Relaxed structures: Zr2VSi2

One point defect at a time was put into Zr2VSi2: V-on-Si antisite; Zr vacancy. The perfect cell has 30 atoms. Its lattice was held, and the atoms relaxed.

A neutral V-on-Si antisite in Zr2VSi2 (P4/mbm), 30-atom cell, relaxed in r2SCAN (VASP):
{"group": "Amm2", "cell": {"a": 11.421, "b": 9.435, "c": 9.435}, "sites": [["Si", "2a", 0, 0, 0.13], ["Si", "4c", 0.3327, 0, 0.8716], ["Si", "4c", 0.3339, 0, 0.1279], ["Si", "4d", 0, 0.1283, 0.4979], ["Si", "8f", 0.3343, 0.1283, 0.501], ["V", "2a", 0, 0, 0.8678], ["V", "4d", 0, 0.2449, 0.7494], ["V", "8f", 0.3352, 0.2492, 0.2502], ["Zr", "2b", 0.5, 0, 0.3252], ["Zr", "2b", 0.5, 0, 0.676], ["Zr", "4c", 0.1668, 0, 0.6744], ["Zr", "4c", 0.1682, 0, 0.3269], ["Zr", "4e", 0.5, 0.1748, 0.9994], ["Zr", "8f", 0.1672, 0.175, 0.0003]]}

A neutral V-on-Si antisite in Zr2VSi2 (P4/mbm), 30-atom cell, relaxed in PBEsol (VASP):
{"group": "Amm2", "cell": {"a": 11.308, "b": 9.378, "c": 9.378}, "sites": [["Si", "2a", 0, 0, 0.1303], ["Si", "4c", 0.3327, 0, 0.871], ["Si", "4c", 0.3338, 0, 0.1287], ["Si", "4d", 0, 0.1289, 0.4979], ["Si", "8f", 0.3342, 0.1291, 0.501], ["V", "2a", 0, 0, 0.8677], ["V", "4d", 0, 0.2451, 0.7493], ["V", "8f", 0.3352, 0.2492, 0.2501], ["Zr", "2b", 0.5, 0, 0.3257], ["Zr", "2b", 0.5, 0, 0.6756], ["Zr", "4c", 0.1669, 0, 0.6741], ["Zr", "4c", 0.1681, 0, 0.3271], ["Zr", "4e", 0.5, 0.1743, 0.9994], ["Zr", "8f", 0.1669, 0.1743, 0.0004]]}

A neutral Zr vacancy in Zr2VSi2 (P4/mbm), 30-atom cell, relaxed in r2SCAN (VASP):
{"group": "Amm2", "cell": {"a": 11.421, "b": 9.435, "c": 9.435}, "sites": [["Si", "2b", 0.5, 0, 0.128], ["Si", "2b", 0.5, 0, 0.8736], ["Si", "4c", 0.158, 0, 0.861], ["Si", "4c", 0.1662, 0, 0.1254], ["Si", "4e", 0.5, 0.1287, 0.5], ["Si", "8f", 0.1654, 0.1264, 0.5041], ["V", "4e", 0.5, 0.2496, 0.2501], ["V", "8f", 0.167, 0.2487, 0.2525], ["Zr", "2a", 0, 0, 0.3275], ["Zr", "4c", 0.3329, 0, 0.3253], ["Zr", "4c", 0.3348, 0, 0.6763], ["Zr", "4d", 0, 0.1754, 0.9991], ["Zr", "8f", 0.3312, 0.1749, 0.9988]]}

A neutral Zr vacancy in Zr2VSi2 (P4/mbm), 30-atom cell, relaxed in PBEsol (VASP):
{"group": "Amm2", "cell": {"a": 11.308, "b": 9.378, "c": 9.378}, "sites": [["Si", "2b", 0.5, 0, 0.1291], ["Si", "2b", 0.5, 0, 0.8732], ["Si", "4c", 0.1562, 0, 0.8581], ["Si", "4c", 0.166, 0, 0.1253], ["Si", "4e", 0.5, 0.1294, 0.4998], ["Si", "8f", 0.165, 0.1268, 0.5056], ["V", "4e", 0.5, 0.2498, 0.25], ["V", "8f", 0.1672, 0.2474, 0.2529], ["Zr", "2a", 0, 0, 0.3275], ["Zr", "4c", 0.3317, 0, 0.3258], ["Zr", "4c", 0.335, 0, 0.6759], ["Zr", "4d", 0, 0.1753, 0.9989], ["Zr", "8f", 0.331, 0.1744, 0.9984]]}
